Relaxed structures: Na2ZrF6

In Na2ZrF6, every Zr atom was replaced by Ti, Sn or Hf. Each began in the structure of Na2ZrF6, and the atoms and the lattice relaxed within its symmetry.

Na2ZrF6 (P-31m), relaxed in r2SCAN (GPAW):
{"group": "P-31m", "cell": {"a": 5.468, "c": 4.823}, "sites": [["F", "6k", 0, 0.3017, 0.2595], ["Na", "2c", "1/3", "2/3", 0], ["Zr", "1b", 0, 0, 0.5]]}

Na2ZrF6 (P-31m), relaxed in MS-B86bl (VASP):
{"group": "P-31m", "cell": {"a": 5.612, "c": 4.935}, "sites": [["F", "6k", 0, 0.2963, 0.2616], ["Na", "2c", "1/3", "2/3", 0], ["Zr", "1b", 0, 0, 0.5]]}

Na2TiF6 (P-31m), relaxed in r2SCAN (GPAW):
{"group": "P-31m", "cell": {"a": 5.359, "c": 4.642}, "sites": [["F", "6k", 0, 0.2879, 0.267], ["Na", "2c", "1/3", "2/3", 0], ["Ti", "1b", 0, 0, 0.5]]}

Na2TiF6 (P-31m), relaxed in MS-B86bl (VASP):
{"group": "P-31m", "cell": {"a": 5.511, "c": 4.745}, "sites": [["F", "6k", 0, 0.2827, 0.2707], ["Na", "2c", "1/3", "2/3", 0], ["Ti", "1b", 0, 0, 0.5]]}

Na2SnF6 (P-31m), relaxed in PBEsol (VASP):
{"group": "P-31m", "cell": {"a": 5.491, "c": 4.746}, "sites": [["F", "6k", 0, 0.298, 0.2608], ["Na", "2c", "1/3", "2/3", 0], ["Sn", "1b", 0, 0, 0.5]]}

Na2SnF6 (P-31m), relaxed in MS-B86bl (VASP):
{"group": "P-31m", "cell": {"a": 5.597, "c": 4.87}, "sites": [["F", "6k", 0, 0.2933, 0.2641], ["Na", "2c", "1/3", "2/3", 0], ["Sn", "1b", 0, 0, 0.5]]}

Na2HfF6 (P-31m), relaxed in r2SCAN (GPAW):
{"group": "P-31m", "cell": {"a": 5.463, "c": 4.817}, "sites": [["F", "6k", 0, 0.3013, 0.2598], ["Hf", "1b", 0, 0, 0.5], ["Na", "2c", "1/3", "2/3", 0]]}

Na2HfF6 (P-31m), relaxed in MS-B86bl (VASP):
{"group": "P-31m", "cell": {"a": 5.592, "c": 4.896}, "sites": [["F", "6k", 0, 0.2939, 0.2633], ["Hf", "1b", 0, 0, 0.5], ["Na", "2c", "1/3", "2/3", 0]]}

Na2TiF6 (P-31m), held on the lattice of Na2ZrF6, relaxed in PBEsol (VASP):
{"group": "P-31m", "cell": {"a": 5.505, "c": 4.807}, "sites": [["F", "6k", 0, 0.28, 0.2724], ["Na", "2c", "1/3", "2/3", 0], ["Ti", "1b", 0, 0, 0.5]]}

Na2TiF6 (P-31m), held on the lattice of Na2ZrF6, relaxed in r2SCAN (GPAW):
{"group": "P-31m", "cell": {"a": 5.468, "c": 4.823}, "sites": [["F", "6k", 0, 0.2819, 0.2716], ["Na", "2c", "1/3", "2/3", 0], ["Ti", "1b", 0, 0, 0.5]]}

Na2TiF6 (P-31m), held on the lattice of Na2ZrF6, relaxed in MS-B86bl (VASP):
{"group": "P-31m", "cell": {"a": 5.612, "c": 4.935}, "sites": [["F", "6k", 0, 0.2771, 0.2757], ["Na", "2c", "1/3", "2/3", 0], ["Ti", "1b", 0, 0, 0.5]]}
